Relaxed structures: KO3Br

In KO3Br, a fraction x of the Br atoms was replaced by I. Every composition used one cell of 10 atoms with 2 of these sites, and the atoms and the lattice relaxed.

KO3Br (R3m), relaxed in SCAN (VASP):
{"group": "R3m", "cell": {"a": 5.926, "c": 8.098}, "sites": [["Br", "3a", 0, 0, 0.4939], ["K", "3a", 0, 0, 0.9816], ["O", "9b", 0.1853, 0.3706, 0.2465]]}

K2O6IBr (R3m), unstable to distortion according to a learned potential, relaxed in PBEsol (VASP):
{"group": "R3m", "cell": {"a": 6.063, "c": 15.971}, "sites": [["Br", "3a", 0, 0, 0.2551], ["I", "3a", 0, 0, 0.7604], ["K", "3a", 0, 0, 0.0093], ["K", "3a", 0, 0, 0.5073], ["O", "9b", 0.1791, 0.3581, 0.3747], ["O", "9b", 0.1877, 0.3754, 0.8762]]}

K2O6IBr (R3m), unstable to distortion according to a learned potential, relaxed in SCAN (VASP):
{"group": "R3m", "cell": {"a": 6.075, "c": 15.924}, "sites": [["Br", "3a", 0, 0, 0.2548], ["I", "3a", 0, 0, 0.76], ["K", "3a", 0, 0, 0.0101], ["K", "3a", 0, 0, 0.5088], ["O", "9b", 0.1803, 0.3606, 0.3742], ["O", "9b", 0.1891, 0.3783, 0.8762]]}

K2O6IBr (R3m), unstable to distortion according to a learned potential, relaxed in LDA (CP2K):
{"group": "R3m", "cell": {"a": 5.933, "c": 15.523}, "sites": [["Br", "3a", 0, 0, 0.257], ["I", "3a", 0, 0, 0.7614], ["K", "3a", 0, 0, 0.0112], ["K", "3a", 0, 0, 0.5108], ["O", "9b", 0.1711, 0.3421, 0.3729], ["O", "9b", 0.1838, 0.3676, 0.8753]]}

KO3I (R3m), relaxed in r2SCAN (VASP):
{"group": "R3m", "cell": {"a": 6.232, "c": 7.867}, "sites": [["I", "3a", 0, 0, 0.4766], ["K", "3a", 0, 0, 0.9782], ["O", "9b", 0.1852, 0.3703, 0.2534]]}

KO3I (R3m), relaxed in SCAN (VASP):
{"group": "R3m", "cell": {"a": 6.182, "c": 7.795}, "sites": [["I", "3a", 0, 0, 0.4753], ["K", "3a", 0, 0, 0.975], ["O", "9b", 0.1837, 0.3674, 0.2549]]}
